Crystal record: NbMn3P4O16 (Pm)

The starting structure is Materials Project mp-775197.

Method
VASP relaxed the atoms and the lattice in PBE+U, with PBE PAW potentials (O, P, Mn_pv, Nb_pv), a 520 eV cutoff, Gaussian smearing of 0.05 eV, U = 3.9 eV on Mn d and 5×4×2 k-points along the computed cell's own vectors. r2SCAN was run once at that geometry, with no U, from the same starting spins. The spins are collinear and spin–orbit coupling is left out, so no moment has an orbital part. An atom's moment is the part within a sphere round it, so the atoms' moments needn't add up to the cell's. In a test, such moments on V to Ni lay typically 0.2 to 0.4 μB from measured ordered moments. In a test, a search of spin orders like the one below ended with antiparallel spins for three in four known antiferromagnets, and with parallel ones for seven in eight ferromagnets.

Computing times, on virtual CPUs of a shared server
Method | k-points | Work | Runs | Total CPU time
PBE+U (VASP) | 5×4×2 | 1 cell of 24 atoms, relaxed | 6 | 3.2 h
r2SCAN (VASP) | 5×4×2 | 1 cell of 24 atoms, fixed geometry | 1 | 74 min
A total includes any relaxation, mostly from another method's geometry, and further runs for band edges, spin states, other properties or references, whose cells and meshes can differ.

In a metal, r2SCAN tends to overstate moments. The PBE+U formation energy is against the pure elements, each relaxed by the same method but with no U on Mn. It includes the fitted corrections of Wang et al. (2021) that the Materials Project uses: −0.687 eV for each O and −1.668 eV for each Mn. In a test on known compounds, such values lay typically 0.05 eV per atom from measured enthalpies, and over 0.18 in one case of ten. It doesn't show whether the crystal is stable against other compounds.

Structure
The crystal is monoclinic (Pm). Its 24-atom cell in JSON:
{"lattice_angstrom": [[5.0596, 0.0, 0.06], [0.0, 6.1246, 0.0], [0.1178, 0.0, 10.1337]], "species": ["O", "O", "O", "O", "O", "O", "O", "O", "O", "O", "O", "O", "O", "O", "O", "O", "P", "P", "P", "P", "Mn", "Mn", "Mn", "Nb"], "fractional": [[0.1487, 0.0, 0.5545], [0.2291, 0.7999, 0.3359], [0.2291, 0.2001, 0.3359], [0.2354, 0.5, 0.6142], [0.303, 0.5, 0.132], [0.2141, 0.8084, 0.828], [0.2141, 0.1916, 0.828], [0.3414, 0.0, 0.0468], [0.641, 0.5, 0.9547], [0.7492, 0.3013, 0.1708], [0.7492, 0.6987, 0.1708], [0.6561, 0.0, 0.8473], [0.7876, 0.0, 0.3947], [0.8022, 0.298, 0.6674], [0.8022, 0.702, 0.6674], [0.8579, 0.5, 0.4485], [0.0841, 0.0, 0.3964], [0.3651, 0.0, 0.9015], [0.6104, 0.5, 0.1064], [0.9419, 0.5, 0.5912], [0.0695, 0.5, 0.2813], [0.4515, 0.5, 0.7838], [0.5614, 0.0, 0.2244], [0.9557, 0.0, 0.7178]]}

Spin moments in μB, in the same order of atoms:
PBE+U: 0.00 −0.01 −0.01 0.01 −0.06 0.01 0.01 0.01 −0.02 0.03 0.03 0.00 0.01 0.01 0.01 −0.02 0.01 0.01 0.02 0.01 4.04 4.62 4.62 0.06
r2SCAN: 0.00 0.02 0.02 0.02 −0.01 0.02 0.02 0.01 0.02 0.05 0.05 0.00 0.02 0.01 0.01 0.00 0.02 0.01 0.02 0.01 3.96 4.54 4.46 0.10

Results
Property | Method and value
Net spin moment of the 24-atom cell | PBE+U gives 14.00 μB, r2SCAN gives 14.00 μB
Formation energy | PBE+U gives −2.599 eV/atom
Volume | PBE+U gives 13.08 Å³ per atom

In PBE+U the state given has parallel spins, and no gap or one of under 0.1 eV. Its spins started with sizes of 5 μB on Mn and 0.6 μB on Nb. The crystal was first relaxed from a start with parallel spins, and two other patterns of signs were then tried at that geometry. The first state is the one given. The nearest other had antiparallel spins that don't cancel, with a net moment of 4.00 μB for this cell, and lay 4 meV per atom of Mn above it. So small a difference leaves the true order open. The relaxation kept the symmetry of the atoms and their starting spins. Any distortions of under 0.02 Å were then averaged out.